Trigonal Na3LiNb4N8 from first principles

Na3LiNb4N8 was built from NaTaN2 (R-3m) by replacing Ta by Nb, then replacing 25% of the Na by Li in an ordered pattern.

Method
PBEsol: plane-wave DFT (VASP), gave the structure
HSE06@PBE: hybrid DFT (GPAW), at the PBEsol geometry
MACE-MPA-0: machine-learned potential, relaxed for itself

Computing times, on virtual CPUs of a shared server
Method | k-points | One run
PBEsol (VASP) | 5×5×5 | not given
HSE06@PBE (GPAW) | 3×3×3 | 3.2 min on 4 CPUs
MACE-MPA-0 | n/a | under 1 s on 1 CPU
One run is the wall time to compute the 16-atom cell from scratch, at fixed geometry with those k-points, plus any analysis of its bands, orbitals and charges, which differs between methods.

A machine-learned potential finds that this structure, once disturbed, distorts and gains at least 17 meV per atom.

Structure
The crystal is trigonal, R-3m (No. 166, hexagonal axes), with a = 6.200 Å, c = 16.522 Å. Its sites are N 18h (0.1673, 0.3346, 0.0664), 6c (0, 0, 0.2680); Li 3b (0, 0, 1/2); Na 9d (0, 1/2, 1/2); Nb 9e (0, 1/2, 0), 3a (0, 0, 0). Na has 6 N at 2.44 to 2.45 Å; Li has 6 N at 2.43 Å; Nb has 6 N at 2.09 to 2.11 Å.

Properties
Property | Method and value
Band gap (eV) | PBEsol gives 0.99, HSE06@PBE gives 2.09
Formation energy (eV/atom) | PBEsol gives −0.947, MACE-MPA-0 gives −0.797
Volume per atom (Å³) | PBEsol gives 11.46, MACE-MPA-0 gives 12.03
Bulk modulus (GPa) | MACE-MPA-0 gives 131
Harmonic-mean electron mass (m_e) | PBEsol gives 0.592

In PBEsol the gap is direct in this ordered cell; the valence edge is mainly N p; the conduction edge is mainly Nb d and N p.

Stability
At 0 K, MACE-MPA-0 finds it unstable, with imaginary vibration at the zone centre (down to 198i cm⁻¹).